Relaxed structures: Ba2NaOsO6

One point defect at a time was put into Ba2NaOsO6: O vacancy; Ba vacancy; H interstitial. The perfect cell has 30 atoms. Its lattice was held, and the atoms relaxed.

A neutral O vacancy in Ba2NaOsO6 (Fm-3m), 30-atom cell, spin-polarized, relaxed in PBE:
29
Lattice="4.1787 0 4.1787 4.1787 0 -4.1787 0 12.5362 -4.1787" pbc="T T T"
O 4.178 8.469 -6.113
O 4.178 1.893 -4.184
Na 4.178 4.07 -4.184
O 2.545 7.707 -4.184
O 5.81 7.707 -4.184
Os 4.178 8.523 -4.184
O 4.178 10.338 -4.184
O 1.931 12.505 -4.184
O 6.425 12.505 -4.184
O 4.178 0.015 -2.271
O 4.178 8.469 -2.256
Ba 2.089 2.134 -2.095
Ba 6.267 2.134 -2.095
Ba 2.089 6.137 -2.095
Ba 6.267 6.137 -2.095
Ba 2.089 10.674 -2.095
Ba 6.267 10.674 -2.095
O 4.178 4.282 -1.951
Na 4.178 0.121 -0.006
O 4.178 2.353 -0.006
O 2.251 4.237 -0.006
Os 4.178 4.243 -0.006
O 6.105 4.237 -0.006
O 4.178 6.126 -0.006
Na 4.178 8.354 -0.006
O 4.178 10.621 -0.006
O 4.178 4.282 1.94
O 4.178 0.015 2.26
Os 4.178 0.004 4.173

A neutral Ba vacancy in Ba2NaOsO6 (Fm-3m), 30-atom cell, spin-polarized, relaxed in PBE:
{"group": "I-4m2", "cell": {"a": 5.91, "c": 25.072}, "sites": [["Ba", "2c", 0, 0.5, 0.25], ["Ba", "4f", 0, 0.5, 0.0831], ["Ba", "4f", 0, 0.5, 0.5886], ["Na", "2b", 0, 0, 0.5], ["Na", "4e", 0, 0, 0.1707], ["O", "4e", 0, 0, 0.0751], ["O", "4e", 0, 0, 0.2619], ["O", "4e", 0, 0, 0.4107], ["O", "8g", 0.2247, 0.2247, 0], ["O", "16j", 0.2198, 0.228, 0.3378], ["Os", "2a", 0, 0, 0], ["Os", "4e", 0, 0, 0.3344]]}

A neutral H interstitial in Ba2NaOsO6 (Fm-3m), 30-atom cell, spin-polarized, relaxed in PBE:
31
Lattice="4.1787 0 4.1787 4.1787 0 -4.1787 0 12.5362 -4.1787" pbc="T T T"
Os 4.187 12.512 -8.307
O 4.272 12.508 -6.4
O 4.097 8.369 -6.032
O 6.093 8.373 -4.213
O 1.914 12.52 -4.213
O 4.195 1.885 -4.116
O 4.195 6.472 -4.116
Os 4.187 8.381 -4.128
O 4.187 10.265 -4.134
Na 4.184 12.521 -4.124
Na 4.302 4.179 -3.969
O 2.281 8.372 -4.04
O 6.459 12.522 -4.04
O 4.272 8.386 -2.221
Ba 2.101 1.948 -2.053
Ba 2.101 6.41 -2.053
Ba 6.247 1.888 -2.032
Ba 6.247 6.47 -2.032
Ba 2.099 10.433 -2.037
Ba 6.278 10.461 -2.037
H 7.873 4.179 -1.856
O 4.097 12.524 -1.853
O 3.726 4.179 -1.843
O 6.068 4.179 -0.318
Os 4.2 4.179 -0.051
O 4.213 2.283 0.031
O 4.213 6.075 0.031
O 4.187 10.629 0.045
Na 4.184 8.373 0.054
O 2.429 4.179 0.61
O 4.631 4.179 2.051
